Relaxed structures: RuAl2

In RuAl2, one Ru atom in 8 was replaced by Be, Cl or Ca. All runs used one cell of 24 atoms, in which the atoms and the lattice relaxed.

Be substituting for Ru in RuAl2 (Fddd), 1 in 8, relaxed in r2SCAN:
{"group": "I222", "cell": {"a": 7.983, "b": 8.834, "c": 9.384}, "sites": [["Al", "4e", 0.1707, 0.5, 0.5], ["Al", "4f", 0.1711, 0.5, 0], ["Al", "8k", 0.0756, 0.2494, 0.6257], ["Al", "8k", 0.0815, 0.2503, 0.1246], ["Al", "8k", 0.1698, 0.0028, 0.2489], ["Be", "2c", 0, 0, 0.5], ["Ru", "2a", 0, 0, 0], ["Ru", "4j", 0, 0.5, 0.2489], ["Ru", "8k", 0.2477, 0.2463, 0.8752]]}

Be substituting for Ru in RuAl2 (Fddd), 1 in 8, relaxed in PBEsol:
{"group": "I222", "cell": {"a": 7.984, "b": 8.824, "c": 9.37}, "sites": [["Al", "4e", 0.1708, 0.5, 0.5], ["Al", "4f", 0.1709, 0.5, 0], ["Al", "8k", 0.0757, 0.2493, 0.6256], ["Al", "8k", 0.0813, 0.2501, 0.1246], ["Al", "8k", 0.1699, 0.0026, 0.249], ["Be", "2c", 0, 0, 0.5], ["Ru", "2a", 0, 0, 0], ["Ru", "4j", 0, 0.5, 0.2489], ["Ru", "8k", 0.2476, 0.2464, 0.8753]]}

Be substituting for Ru in RuAl2 (Fddd), 1 in 8, relaxed in r2SCAN+D3(BJ):
{"group": "I222", "cell": {"a": 7.94, "b": 8.793, "c": 9.34}, "sites": [["Al", "4e", 0.1704, 0.5, 0.5], ["Al", "4f", 0.1712, 0.5, 0], ["Al", "8k", 0.0757, 0.249, 0.6256], ["Al", "8k", 0.0817, 0.2504, 0.1246], ["Al", "8k", 0.1696, 0.003, 0.2491], ["Be", "2c", 0, 0, 0.5], ["Ru", "2a", 0, 0, 0], ["Ru", "4j", 0, 0.5, 0.2489], ["Ru", "8k", 0.2476, 0.2463, 0.8752]]}

Be substituting for Ru in RuAl2 (Fddd), 1 in 8, relaxed in HSE06:
{"group": "I222", "cell": {"a": 7.976, "b": 8.815, "c": 9.351}, "sites": [["Al", "4e", 0.1711, 0.5, 0.5], ["Al", "4f", 0.1705, 0.5, 0], ["Al", "8k", 0.0745, 0.2498, 0.626], ["Al", "8k", 0.0813, 0.2501, 0.1245], ["Al", "8k", 0.1699, 0.003, 0.2492], ["Be", "2c", 0, 0, 0.5], ["Ru", "2a", 0, 0, 0], ["Ru", "4j", 0, 0.5, 0.2486], ["Ru", "8k", 0.2472, 0.2451, 0.8749]]}

Cl substituting for Ru in RuAl2 (Fddd), 1 in 8, spin-polarized, relaxed in r2SCAN:
24
Lattice="4.735 3.9945 -4.4713 -4.735 3.9945 -4.4713 4.735 4.0628 4.5323" pbc="T T T"
Ru 1.193 5.997 -6.692
Al 1.249 8.658 -6.612
Al 2.369 6.603 -4.547
Ru -2.401 4.087 -4.366
Al 0.005 5.335 -4.444
Ru 0.05 8.008 -4.397
Al 2.42 9.337 -4.408
Al 4.74 10.722 -4.408
Al 1.069 4.528 -2.261
Ru 1.245 2.002 -2.221
Al 3.619 3.328 -2.232
Al -1.195 3.37 -2.24
Ru -1.115 6.031 -2.19
Cl 2.815 6.031 -2.19
Al 5.984 7.399 -2.24
Al 1.069 7.533 -2.12
Al 3.619 8.734 -2.149
Al 0.045 1.443 0.016
Al 2.42 2.725 0.027
Ru 0.05 4.054 0.016
Ru 7.07 7.975 -0.015
Al 4.78 6.624 0.074
Al 2.369 5.459 0.167
Al 3.54 4.698 2.33

Cl substituting for Ru in RuAl2 (Fddd), 1 in 8, spin-polarized, relaxed in PBEsol:
24
Lattice="4.7225 3.9956 -4.4694 -4.7225 3.9956 -4.4694 4.7225 4.0484 4.5165" pbc="T T T"
Ru 1.184 5.998 -6.689
Al 1.239 8.657 -6.614
Al 2.359 6.611 -4.544
Ru -2.395 4.082 -4.368
Al 0.009 5.335 -4.443
Ru 0.047 7.998 -4.397
Al 2.412 9.338 -4.415
Al 4.731 10.71 -4.419
Al 1.071 4.536 -2.258
Ru 1.235 2.003 -2.22
Al 3.599 3.334 -2.233
Al -1.192 3.368 -2.243
Ru -1.113 6.025 -2.196
Cl 2.873 6.025 -2.196
Al 5.962 7.388 -2.248
Al 3.599 8.715 -2.16
Al 1.071 7.514 -2.135
Al 0.034 1.444 0.025
Al 2.412 2.711 0.022
Ru 0.047 4.051 0.005
Ru 7.05 7.968 -0.024
Al 4.757 6.61 0.052
Al 2.359 5.439 0.152
Al 3.53 4.686 2.319

Cl substituting for Ru in RuAl2 (Fddd), 1 in 8, spin-polarized, relaxed in r2SCAN+D3(BJ):
24
Lattice="4.7117 3.9728 -4.4518 -4.7117 3.9728 -4.4518 4.7117 4.0384 4.5105" pbc="T T T"
Ru 1.186 5.964 -6.663
Al 1.242 8.613 -6.582
Al 2.357 6.569 -4.523
Al 0.005 5.303 -4.426
Ru 0.049 7.962 -4.377
Al 2.407 9.285 -4.389
Al 4.716 10.664 -4.389
Ru -2.39 4.063 -4.348
Al 1.066 4.509 -2.251
Ru 1.236 1.991 -2.211
Al -1.188 3.348 -2.23
Al 3.599 3.313 -2.222
Ru -1.11 5.997 -2.182
Cl 2.822 5.997 -2.182
Al 5.953 7.354 -2.233
Al 1.066 7.485 -2.112
Al 3.599 8.681 -2.141
Al 0.04 1.434 0.021
Al 2.407 2.709 0.025
Ru 0.049 4.032 0.014
Ru 7.033 7.931 -0.016
Al 4.751 6.587 0.067
Al 2.357 5.425 0.16
Al 3.524 4.673 2.318

Ca substituting for Ru in RuAl2 (Fddd), 1 in 8, spin-polarized, relaxed in r2SCAN:
{"group": "I222", "cell": {"a": 8.152, "b": 8.896, "c": 9.61}, "sites": [["Al", "4e", 0.1731, 0.5, 0.5], ["Al", "4f", 0.1578, 0.5, 0], ["Al", "8k", 0.0793, 0.2483, 0.1264], ["Al", "8k", 0.0826, 0.2635, 0.6322], ["Al", "8k", 0.1784, 0.0049, 0.7593], ["Ca", "2c", 0, 0, 0.5], ["Ru", "2a", 0, 0, 0], ["Ru", "4j", 0, 0.5, 0.2466], ["Ru", "8k", 0.2471, 0.2453, 0.3816]]}

Ca substituting for Ru in RuAl2 (Fddd), 1 in 8, spin-polarized, relaxed in PBEsol:
{"group": "I222", "cell": {"a": 8.143, "b": 8.881, "c": 9.59}, "sites": [["Al", "4e", 0.1731, 0.5, 0.5], ["Al", "4f", 0.1582, 0.5, 0], ["Al", "8k", 0.0792, 0.2483, 0.1263], ["Al", "8k", 0.0821, 0.2628, 0.6319], ["Al", "8k", 0.1781, 0.0048, 0.7588], ["Ca", "2c", 0, 0, 0.5], ["Ru", "2a", 0, 0, 0], ["Ru", "4j", 0, 0.5, 0.2466], ["Ru", "8k", 0.2471, 0.2453, 0.3816]]}

Ca substituting for Ru in RuAl2 (Fddd), 1 in 8, spin-polarized, relaxed in r2SCAN+D3(BJ):
{"group": "I222", "cell": {"a": 8.102, "b": 8.857, "c": 9.562}, "sites": [["Al", "4e", 0.1727, 0.5, 0.5], ["Al", "4f", 0.158, 0.5, 0], ["Al", "8k", 0.0796, 0.2484, 0.1264], ["Al", "8k", 0.0825, 0.2629, 0.632], ["Al", "8k", 0.1777, 0.0047, 0.7592], ["Ca", "2c", 0, 0, 0.5], ["Ru", "2a", 0, 0, 0], ["Ru", "4j", 0, 0.5, 0.2468], ["Ru", "8k", 0.2471, 0.2454, 0.3814]]}
